Relaxed structures: WMo

Shear strain was applied to WMo between [100] and [001]. The strain is the decrease of the right angle between them, in hundredths of a radian. Indices refer to the conventional cell of the ordered crystal (Cmmm). On the cubic axes of the simpler crystal in which Mo and W aren't told apart, [001] is of the type <110> and [100] is of the type <100>. Only the atoms relaxed in the strained cells.

WMo (Cmmm), +1.5% shear strain between [100] and [001], relaxed in PBEsol (VASP):
{"group": "C2/m", "cell": {"a": 3.146, "b": 4.459, "c": 4.433, "beta": 90.86}, "sites": [["Mo", "2a", 0, 0, 0], ["W", "2d", 0, 0.5, 0.5]]}

WMo (Cmmm), +3% shear strain between [100] and [001], relaxed in PBEsol (VASP):
{"group": "C2/m", "cell": {"a": 3.146, "b": 4.459, "c": 4.434, "beta": 91.72}, "sites": [["Mo", "2a", 0, 0, 0], ["W", "2d", 0, 0.5, 0.5]]}

WMo (Cmmm), +4.5% shear strain between [100] and [001], relaxed in PBEsol (VASP):
{"group": "C2/m", "cell": {"a": 3.146, "b": 4.459, "c": 4.434, "beta": 92.58}, "sites": [["Mo", "2a", 0, 0, 0], ["W", "2d", 0, 0.5, 0.5]]}
